Relaxed structures: Nb2AsP

One point defect at a time was put into Nb2AsP: P vacancy (site 1 of 2); P interstitial; Li interstitial. The perfect cell has 32 atoms. Its lattice was held, and the atoms relaxed.

Nb2AsP (Cc), relaxed in PBEsol (VASP):
{"group": "Cc", "cell": {"a": 9.569, "b": 9.569, "c": 6.188, "beta": 112.71}, "sites": [["As", "4a", 0.1473, 0.312, 0.3377], ["As", "4a", 0.3973, 0.0629, 0.3411], ["Nb", "4a", 0.1815, 0.0594, 0.5014], ["Nb", "4a", 0.1932, 0.4344, 0.9972], ["Nb", "4a", 0.4343, 0.194, 0.9992], ["Nb", "4a", 0.4402, 0.3189, 0.4989], ["P", "4a", 0.1454, 0.187, 0.8335], ["P", "4a", 0.3956, 0.438, 0.8299]]}

A neutral P vacancy (site 1 of 2) in Nb2AsP (Cc), 32-atom cell, relaxed in r2SCAN (VASP):
31
Lattice="2.4043 -4.8054 5.8033 2.4043 4.8054 5.8033 -9.6112 0 -0.0025" pbc="T T T"
As -4.201 -0.607 0.921
Nb -5.382 -1.872 2.896
Nb -0.654 -1.741 2.921
Nb -2.933 0.57 2.889
Nb -7.859 0.664 2.947
As -7.83 -1.779 3.807
As -5.406 0.596 3.833
As -3.005 3.005 3.842
P -3.001 -1.8 3.88
P -0.579 0.582 3.858
P -7.784 3.03 3.912
Nb -6.655 -3.045 5.795
Nb -1.781 -2.945 5.811
Nb -4.146 -0.582 5.792
Nb 0.54 -0.624 5.812
Nb -1.821 1.741 5.801
Nb -6.558 1.825 5.796
Nb -4.242 4.153 5.797
Nb 0.65 4.253 5.794
As -6.605 -0.612 6.724
As -4.241 -3.038 6.755
P 0.631 -3.021 6.77
P -1.806 -0.592 6.787
P -4.22 1.818 6.763
As 0.629 1.832 6.751
Nb 1.836 -1.867 8.71
Nb -3.037 -1.753 8.693
Nb -5.34 0.581 8.682
Nb -0.652 0.642 8.71
As 1.815 0.604 9.641
P -3.022 0.576 9.715

A neutral P vacancy (site 1 of 2) in Nb2AsP (Cc), 32-atom cell, relaxed in PBEsol (VASP):
31
Lattice="2.3938 -4.7845 5.7091 2.3938 4.7845 5.7091 -9.5692 0 -0.0025" pbc="T T T"
As -4.182 -0.605 0.897
Nb -2.924 0.568 2.847
Nb -5.353 -1.865 2.857
Nb -0.644 -1.729 2.867
Nb -7.831 0.655 2.892
As -7.793 -1.775 3.744
P -2.983 -1.788 3.808
As -5.387 0.593 3.764
P -0.579 0.581 3.791
P -7.756 3.012 3.839
As -2.996 2.993 3.779
Nb -6.628 -3.045 5.712
Nb -1.773 -2.93 5.719
Nb -4.126 -0.578 5.699
Nb 0.536 -0.621 5.723
Nb -1.813 1.731 5.71
Nb -6.529 1.83 5.712
Nb -4.239 4.134 5.717
Nb 0.661 4.235 5.71
As -4.217 -3.017 6.636
As -6.577 -0.61 6.606
As 0.621 1.819 6.634
P 0.62 -3 6.66
P -1.799 -0.589 6.676
P -4.192 1.802 6.652
Nb -5.315 0.573 8.544
Nb 1.827 -1.855 8.575
Nb -3.025 -1.745 8.556
Nb -0.649 0.638 8.576
As 1.813 0.606 9.479
P -3.006 0.574 9.555

A neutral P interstitial in Nb2AsP (Cc), 32-atom cell, relaxed in r2SCAN (VASP) (doubtful: the result may have an error that comes from the set-up or the analysis):
33
Lattice="2.4043 -4.8054 5.8033 2.4043 4.8054 5.8033 -9.6112 0 -0.0025" pbc="T T T"
As -4.217 -0.629 0.872
P -9.076 -0.658 1.192
Nb -5.429 -1.811 2.823
Nb -0.686 -1.812 2.936
Nb -7.876 0.539 2.91
Nb -2.981 0.531 2.853
P -8.02 2.798 3.699
P -3.05 -1.824 3.841
As -5.406 0.596 3.816
As -3.06 2.951 3.822
As -7.852 -1.872 3.852
P -0.661 0.549 3.869
Nb -6.64 -3.123 5.811
Nb -1.807 -2.985 5.759
Nb 0.503 -0.673 5.791
Nb -4.183 -0.602 5.8
Nb -1.871 1.71 5.782
Nb -6.645 1.845 5.775
Nb -4.328 4.173 5.784
Nb 0.657 4.163 5.769
P 0.546 -3.053 6.724
As -4.23 -3.04 6.735
As -6.648 -0.639 6.695
P -1.833 -0.626 6.743
P -4.228 1.776 6.726
As 0.567 1.771 6.723
Nb 1.73 -1.902 8.638
Nb -3.088 -1.745 8.69
Nb -5.345 0.52 8.669
Nb -0.628 0.574 8.657
P -2.852 0.776 9.519
As 1.792 0.549 9.613
P -4.231 -0.623 10.566

A neutral P interstitial in Nb2AsP (Cc), 32-atom cell, relaxed in PBEsol (VASP) (doubtful: the result may have an error that comes from the set-up or the analysis):
33
Lattice="2.3938 -4.7845 5.7091 2.3938 4.7845 5.7091 -9.5692 0 -0.0025" pbc="T T T"
As -4.199 -0.626 0.848
P -9.036 -0.656 1.191
Nb -5.407 -1.798 2.781
Nb -2.964 0.525 2.809
Nb -0.69 -1.807 2.899
Nb -7.834 0.537 2.876
P -7.988 2.79 3.63
As -5.377 0.6 3.749
As -7.82 -1.867 3.785
P -3.042 -1.818 3.775
P -0.655 0.546 3.805
As -3.049 2.937 3.754
Nb -6.615 -3.111 5.72
Nb -1.801 -2.969 5.67
Nb 0.5 -0.67 5.703
Nb -4.163 -0.6 5.707
Nb -1.863 1.703 5.692
Nb -6.61 1.838 5.687
Nb 0.654 4.146 5.678
Nb -4.307 4.153 5.696
As -4.213 -3.026 6.621
P 0.543 -3.04 6.608
As -6.619 -0.638 6.578
P -1.826 -0.623 6.629
P -4.207 1.767 6.612
As 0.564 1.763 6.607
Nb 1.719 -1.897 8.5
Nb -3.072 -1.737 8.548
Nb -5.325 0.52 8.529
Nb -0.622 0.571 8.52
P -2.836 0.775 9.358
As 1.785 0.542 9.452
P -4.213 -0.62 10.399

A neutral Li interstitial in Nb2AsP (Cc), 32-atom cell, relaxed in r2SCAN (VASP):
33
Lattice="2.4043 -4.8054 5.8033 2.4043 4.8054 5.8033 -9.6112 0 -0.0025" pbc="T T T"
As -4.232 -0.634 0.897
P -9.059 -0.64 1.084
Nb -5.42 -1.855 2.856
Nb -0.676 -1.799 2.906
Nb -2.982 0.538 2.863
Nb -7.889 0.567 2.898
As -7.842 -1.86 3.835
P -3.04 -1.829 3.842
As -5.428 0.589 3.81
P -7.937 2.883 3.772
As -3.054 2.967 3.82
P -0.651 0.554 3.867
Nb -6.66 -3.085 5.793
Nb -1.81 -2.98 5.768
Nb 0.505 -0.669 5.783
Nb -4.18 -0.605 5.769
Nb -1.864 1.711 5.771
Nb -6.624 1.802 5.789
Nb -4.278 4.152 5.797
Nb 0.603 4.182 5.78
P 0.566 -3.054 6.737
As -4.239 -3.038 6.726
As -6.644 -0.645 6.702
P -1.834 -0.628 6.748
P -4.233 1.773 6.736
As 0.564 1.77 6.725
Nb -3.054 -1.775 8.64
Nb -5.385 0.547 8.627
Nb 1.759 -1.902 8.659
Nb -0.66 0.588 8.669
As 1.784 0.551 9.611
P -2.945 0.663 9.589
Li -4.237 -0.638 10.589

A neutral Li interstitial in Nb2AsP (Cc), 32-atom cell, relaxed in PBEsol (VASP):
33
Lattice="2.3938 -4.7845 5.7091 2.3938 4.7845 5.7091 -9.5692 0 -0.0025" pbc="T T T"
As -4.213 -0.631 0.872
P -9.02 -0.637 1.077
Nb -5.396 -1.844 2.813
Nb -2.966 0.534 2.819
Nb -0.676 -1.793 2.867
Nb -7.853 0.565 2.861
As -5.401 0.591 3.742
P -7.903 2.872 3.705
As -7.81 -1.855 3.768
P -3.029 -1.823 3.777
P -0.647 0.551 3.803
As -3.043 2.952 3.751
Nb -6.63 -3.079 5.703
Nb -1.8 -2.966 5.679
Nb 0.503 -0.668 5.695
Nb -4.161 -0.601 5.68
Nb -1.857 1.704 5.681
Nb -6.595 1.801 5.698
Nb -4.266 4.135 5.706
Nb 0.607 4.164 5.688
As -4.222 -3.024 6.612
P 0.564 -3.042 6.621
As -6.614 -0.643 6.583
P -1.826 -0.624 6.635
P -4.214 1.767 6.622
As 0.561 1.762 6.609
Nb 1.752 -1.897 8.523
Nb -3.045 -1.763 8.506
Nb -5.358 0.541 8.491
Nb -0.656 0.586 8.534
As 1.778 0.547 9.449
P -2.932 0.661 9.429
Li -4.22 -0.633 10.417
